Relaxed structures: La2FeAlO6

Biaxial strain was applied to La2FeAlO6 in the (110) plane. Positive strain is tensile. The atoms and the rest of the lattice relaxed, so that the only stress is the imposed one.

La2FeAlO6 (I4/m), -3% biaxial strain in the (110) plane, spin-polarized, relaxed in PBE (VASP) (doubtful: the cells may be in different spin or electronic states, so their differences needn't come from the stated change):
{"group": "C2/m", "cell": {"a": 7.448, "b": 7.525, "c": 5.379, "beta": 133.58}, "sites": [["Al", "2a", 0, 0, 0], ["Fe", "2b", 0, 0.5, 0], ["La", "4h", 0, 0.2484, 0.5], ["O", "4g", 0, 0.248, 0], ["O", "4i", 0.2119, 0, 0.9291], ["O", "4i", 0.2198, 0.5, 0.505]]}

La2FeAlO6 (I4/m), -1.5% biaxial strain in the (110) plane, spin-polarized, relaxed in PBE (VASP) (doubtful: the cells may be in different spin or electronic states, so their differences needn't come from the stated change):
{"group": "C2/m", "cell": {"a": 7.563, "b": 7.641, "c": 5.386, "beta": 134.52}, "sites": [["Al", "2a", 0, 0, 0], ["Fe", "2b", 0, 0.5, 0], ["La", "4h", 0, 0.2494, 0.5], ["O", "4g", 0, 0.2481, 0], ["O", "4i", 0.2104, 0, 0.9262], ["O", "4i", 0.2167, 0.5, 0.5055]]}

La2FeAlO6 (I4/m), +1.5% biaxial strain in the (110) plane, spin-polarized, relaxed in PBE (VASP) (doubtful: the cells may be in different spin or electronic states, so their differences needn't come from the stated change):
{"group": "C2/m", "cell": {"a": 7.719, "b": 7.874, "c": 5.483, "beta": 134.71}, "sites": [["Al", "2a", 0, 0, 0], ["Fe", "2b", 0, 0.5, 0], ["La", "4h", 0, 0.2496, 0.5], ["O", "4g", 0, 0.2434, 0], ["O", "4i", 0.1905, 0, 0.8955], ["O", "4i", 0.2057, 0.5, 0.515]]}

La2FeAlO6 (I4/m), +3% biaxial strain in the (110) plane, spin-polarized, relaxed in PBE (VASP) (doubtful: the cells may be in different spin or electronic states, so their differences needn't come from the stated change):
{"group": "C2/m", "cell": {"a": 7.623, "b": 7.99, "c": 5.487, "beta": 133.89}, "sites": [["Al", "2a", 0, 0, 0], ["Fe", "2b", 0, 0.5, 0], ["La", "4h", 0, 0.2487, 0.5], ["O", "4g", 0, 0.243, 0], ["O", "4i", 0.1888, 0, 0.8912], ["O", "4i", 0.205, 0.5, 0.5156]]}

La2FeAlO6 (I4/m), +3% biaxial strain in the (110) plane, other dimensions held, spin-polarized, relaxed in PBE (VASP) (doubtful: the cells may be in different spin or electronic states, so their differences needn't come from the stated change):
{"group": "C2/m", "cell": {"a": 7.678, "b": 7.99, "c": 5.511, "beta": 134.15}, "sites": [["Al", "2a", 0, 0, 0], ["Fe", "2b", 0, 0.5, 0], ["La", "4h", 0, 0.249, 0.5], ["O", "4g", 0, 0.2431, 0], ["O", "4i", 0.1887, 0, 0.8913], ["O", "4i", 0.2046, 0.5, 0.5155]]}
